Relaxed structures: LaAuCu2

The outermost plane of Au on both faces of a (11-20) film of LaAuCu2 was replaced by Zn, Ag or Pt. The film has 16 atoms in its cell. They relaxed, at the in-plane lattice that an earlier step gave it.

A (11-20) film of LaAuCu2, about 9 Å thick (on the ordered crystal's own axes), relaxed in PBEsol:
16
Lattice="6.9825 -0.0026 0 -1.7116 5.2374 0 0 0 19.4351" pbc="T T F"
Au 4.731 0.472 6.492
La 2.628 2.642 6.625
Cu 5.987 2.761 6.605
Cu 0.507 4.731 6.572
La 0 0.001 8.552
Cu 3.229 0.283 8.64
Cu 4.787 2.208 8.676
Au 0.483 3.051 8.722
Au 4.83 0.431 10.713
Cu 5.864 2.9 10.795
Cu 0.44 4.828 10.759
La 2.636 2.619 10.883
La -0.007 0.025 12.81
Cu 3.352 0.143 12.83
Cu 4.854 2.11 12.863
Au 0.384 3.092 12.943

A (11-20) film of LaAuCu2, about 9 Å thick (on the ordered crystal's own axes), with Zn for the outermost Au, relaxed in PBEsol:
16
Lattice="6.9825 -0.0026 0 -1.7116 5.2374 0 0 0 19.4495" pbc="T T F"
Zn 4.709 0.536 6.538
La 2.581 2.63 6.641
Cu 5.897 2.813 6.611
Cu 0.567 4.747 6.556
Cu 3.281 0.238 8.637
La -1.671 5.227 8.624
Cu 4.808 2.152 8.659
Au 0.47 3.043 8.706
Au 4.817 0.423 10.744
La 2.676 2.607 10.825
Cu 5.916 2.855 10.813
Cu 0.461 4.772 10.79
La 6.928 0.01 12.809
Cu 3.261 0.196 12.838
Cu 4.914 2.127 12.893
Zn 0.362 3.156 12.911

A (11-20) film of LaAuCu2, about 9 Å thick (on the ordered crystal's own axes), with Ag for the outermost Au, relaxed in PBEsol:
16
Lattice="6.9825 -0.0026 0 -1.7116 5.2374 0 0 0 19.4495" pbc="T T F"
Ag 4.834 0.479 6.401
Cu 5.801 2.978 6.612
Cu 0.518 4.767 6.58
La 2.596 2.58 6.673
Cu 3.359 0.167 8.599
La 5.272 5.216 8.639
Cu 4.804 2.166 8.678
Au 0.44 3.03 8.688
Au 4.787 0.41 10.761
La 2.636 2.599 10.81
Cu 0.456 4.786 10.771
Cu 5.994 2.784 10.85
Cu 3.166 0.36 12.837
La 5.231 5.197 12.777
Cu 4.865 2.147 12.87
Ag 0.487 3.1 13.049

A (11-20) film of LaAuCu2, about 9 Å thick (on the ordered crystal's own axes), with Pt for the outermost Au, relaxed in PBEsol:
16
Lattice="6.9825 -0.0026 0 -1.7116 5.2374 0 0 0 19.4495" pbc="T T F"
Cu 6.076 2.616 6.606
La 2.734 2.73 6.552
Cu 0.538 4.669 6.594
Pt 4.617 0.521 6.706
La 5.225 5.229 8.473
Cu 3.114 0.368 8.698
Cu 4.792 2.21 8.69
Au 0.528 3.039 8.719
Au 4.875 0.419 10.73
Cu 5.749 2.986 10.752
Cu 0.445 4.83 10.76
La 2.59 2.611 10.976
Pt 0.27 3.141 12.744
Cu 3.44 -0.001 12.844
La 0.098 0.113 12.897
Cu 4.885 2.049 12.856
